Relaxed structures: Sn2GeSiO8

One point defect at a time was put into Sn2GeSiO8: Si-on-Sn antisite; Ge interstitial. The perfect cell has 24 atoms. Its lattice was held, and the atoms relaxed.

A neutral Si-on-Sn antisite in Sn2GeSiO8 (C2), 24-atom cell, relaxed in PBEsol (VASP):
24
Lattice="-4.964 -4.9727 0 -4.9807 4.972 0 4.9377 0.0349 -7.669" pbc="T T T"
O 3.613 0.772 -7.541
O -0.901 0.774 -7.414
O -1.605 3.454 -6.366
O -1.086 -1.531 -6.288
Sn -1.538 -3.366 -5.794
Sn -1.579 1.593 -5.786
O -3.444 1.134 -5.349
O 1.532 1.632 -5.277
O -5.824 0.934 -4.092
O -0.849 1.378 -3.985
Ge -4.105 0.723 -3.769
Ge 0.868 1.065 -3.754
O 1.124 -0.663 -3.58
O -3.746 -0.928 -3.291
O -3.613 1.562 -2.327
O -3.534 -3.237 -2.223
Si -3.329 -1.641 -1.877
Sn -3.434 3.441 -1.887
O -1.769 -1.379 -1.461
O -6.568 -1.301 -1.336
O -4.157 -1.197 -0.549
O -4.424 3.85 -0.272
Si -5.677 -0.86 -0.057
Si -1.041 -0.86 -0.085

A neutral Si-on-Sn antisite in Sn2GeSiO8 (C2), 24-atom cell, relaxed in PBE (CP2K):
24
Lattice="-5.1064 -5.1153 0 -5.1635 5.1545 0.0016 5.1003 0.015 -7.7754" pbc="T T T"
O 3.724 0.687 -7.599
O -0.937 0.705 -7.486
O -1.672 3.493 -6.486
O -1.079 -1.65 -6.392
Sn -1.542 -3.499 -5.875
Sn -1.605 1.62 -5.878
O -3.488 1.161 -5.418
O 1.658 1.695 -5.324
O -5.93 1.007 -4.169
O -0.799 1.434 -4.081
Ge -4.193 0.797 -3.825
Ge 0.935 1.145 -3.801
O 1.215 -0.599 -3.588
O -3.867 -0.873 -3.312
O -3.695 1.691 -2.393
O -3.664 -3.226 -2.264
Si -3.491 -1.623 -1.902
Sn -3.585 3.59 -1.906
O -1.931 -1.38 -1.452
O -6.851 -1.34 -1.294
O -4.378 -1.211 -0.597
O -4.695 3.945 -0.33
Si -5.896 -0.913 -0.05
Si -1.127 -0.929 -0.091

A neutral Ge interstitial in Sn2GeSiO8 (C2), 24-atom cell, relaxed in PBEsol (VASP):
25
Lattice="-4.964 -4.9727 0 -4.9807 4.972 0 4.9377 0.0349 -7.669" pbc="T T T"
O 4.076 0.845 -7.618
O 1.052 -0.957 -7.395
Si -0.587 -0.747 -7.371
O -1.063 0.804 -7.245
O -1.285 3.623 -6.426
O -1.299 -1.579 -6.154
Sn -1.667 -3.507 -5.948
Sn -1.797 1.849 -5.803
O -3.616 1.217 -5.392
O 1.414 1.405 -5.429
O -5.994 0.907 -4.175
Ge -4.338 0.339 -4.026
O -1.003 1.35 -4.032
O -4.264 -1.429 -3.815
Ge 0.821 1.439 -3.767
Ge -1.128 -0.783 -3.561
O 0.661 -0.411 -3.413
O -3.661 0.659 -2.419
O -3.484 -3.232 -2.17
Sn -2.923 3.199 -2.118
Sn -3.682 -1.297 -1.705
O -1.556 -1.169 -1.54
O -5.867 -1.268 -1.245
O -4.08 3.715 -0.473
Si -5.6 4.162 -0.203

A neutral Ge interstitial in Sn2GeSiO8 (C2), 24-atom cell, relaxed in PBE (CP2K):
25
Lattice="-5.1064 -5.1153 0 -5.1635 5.1545 0.0016 5.1003 0.015 -7.7754" pbc="T T T"
O 4.089 0.776 -7.696
O 1.048 -1.018 -7.569
Si -0.587 -0.803 -7.513
O -1.037 0.764 -7.346
O -1.452 3.676 -6.556
O -1.358 -1.636 -6.319
Sn -1.692 -3.577 -6.016
Sn -1.745 1.851 -5.897
O 1.516 1.385 -5.447
O -3.631 1.465 -5.405
O -6.068 1.168 -4.234
Ge -4.398 0.541 -4.068
O -0.948 1.348 -4.098
O -4.268 -1.227 -3.947
Ge 0.873 1.242 -3.793
Ge -1.142 -0.962 -3.574
O 0.698 -0.552 -3.414
O -3.821 0.816 -2.387
O -3.626 -3.264 -2.268
Sn -3.089 3.209 -1.995
Sn -3.887 -1.275 -1.822
O -1.662 -1.183 -1.589
O -6.065 -1.274 -1.285
O -4.386 3.859 -0.429
Si -0.752 -0.866 -0.195
